Relaxed structures: Pt2GeSi

Superlattices of Pt2GeSi and Pd2GeSi were built with (001) interfaces. Each has n planes of Pt and then n of Pd, and n was varied. Indices refer to the conventional cell of the ordered crystal (Pmc21). Each stands free: its atoms and lattice relaxed, so the two kinds of layer share one in-plane lattice. The two pure crystals are given unstrained, in the same structure.

PdPtGeSi (Pm), 1 + 1 superlattice, relaxed in r2SCAN (VASP):
{"group": "Pm", "cell": {"a": 5.669, "b": 3.612, "c": 6.115, "beta": 90.14}, "sites": [["Ge", "1b", 0.1831, 0.5, 0.166], ["Ge", "1b", 0.6811, 0.5, 0.8317], ["Pd", "1a", 0.5044, 0, 0.067], ["Pd", "1b", 0.5004, 0.5, 0.4468], ["Pt", "1a", 0.002, 0, 0.9398], ["Pt", "1b", 0.9995, 0.5, 0.5499], ["Si", "1a", 0.3086, 0, 0.6672], ["Si", "1a", 0.8209, 0, 0.3316]]}

PdPtGeSi (Pm), 2 + 2 superlattice, relaxed in r2SCAN (VASP):
{"group": "Pm", "cell": {"a": 6.114, "b": 3.605, "c": 11.354, "beta": 90.02}, "sites": [["Ge", "1b", 0.1655, 0.5, 0.9089], ["Ge", "1b", 0.169, 0.5, 0.409], ["Ge", "1b", 0.8314, 0.5, 0.1603], ["Ge", "1b", 0.834, 0.5, 0.6574], ["Pd", "1a", 0.0655, 0, 0.2498], ["Pd", "1a", 0.9358, 0, 0.4979], ["Pd", "1b", 0.4456, 0.5, 0.2499], ["Pd", "1b", 0.5543, 0.5, 0.4982], ["Pt", "1a", 0.0623, 0, 0.7472], ["Pt", "1a", 0.9362, 0, 0.9991], ["Pt", "1b", 0.4516, 0.5, 0.7504], ["Pt", "1b", 0.5483, 0.5, 0.0019], ["Si", "1a", 0.3302, 0, 0.0914], ["Si", "1a", 0.3333, 0, 0.594], ["Si", "1a", 0.6675, 0, 0.3431], ["Si", "1a", 0.6692, 0, 0.8418]]}
